Relaxed structures: Co3PtNi2

Biaxial strain was applied to Co3PtNi2 in the (001) plane. Positive strain is tensile. The atoms and the rest of the lattice relaxed, so that the only stress is the imposed one.

Co3PtNi2 (I41/amd), -1.2% biaxial strain in the (001) plane, spin-polarized, relaxed in PBEsol (VASP):
{"group": "I4_1/amd", "origin": 2, "cell": {"a": 3.542, "c": 21.313}, "sites": [["Co", "4a", 0, 0.25, 0.875], ["Co", "8e", 0, 0.25, 0.2108], ["Ni", "8e", 0, 0.25, 0.0393], ["Pt", "4b", 0, 0.25, 0.375]]}

Co3PtNi2 (I41/amd), +1.2% biaxial strain in the (001) plane, spin-polarized, relaxed in PBEsol (VASP):
{"group": "I4_1/amd", "origin": 2, "cell": {"a": 3.628, "c": 20.72}, "sites": [["Co", "4a", 0, 0.25, 0.875], ["Co", "8e", 0, 0.25, 0.2109], ["Ni", "8e", 0, 0.25, 0.0394], ["Pt", "4b", 0, 0.25, 0.375]]}

Co3PtNi2 (I41/amd), +2.4% biaxial strain in the (001) plane, spin-polarized, relaxed in PBEsol (VASP):
{"group": "I4_1/amd", "origin": 2, "cell": {"a": 3.671, "c": 20.42}, "sites": [["Co", "4a", 0, 0.25, 0.875], ["Co", "8e", 0, 0.25, 0.2109], ["Ni", "8e", 0, 0.25, 0.0393], ["Pt", "4b", 0, 0.25, 0.375]]}

Co3PtNi2 (I41/amd), +2.4% biaxial strain in the (001) plane, other dimensions held, spin-polarized, relaxed in PBEsol (VASP):
{"group": "I4_1/amd", "origin": 2, "cell": {"a": 3.671, "c": 21.015}, "sites": [["Co", "4a", 0, 0.25, 0.875], ["Co", "8e", 0, 0.25, 0.2108], ["Ni", "8e", 0, 0.25, 0.0395], ["Pt", "4b", 0, 0.25, 0.375]]}
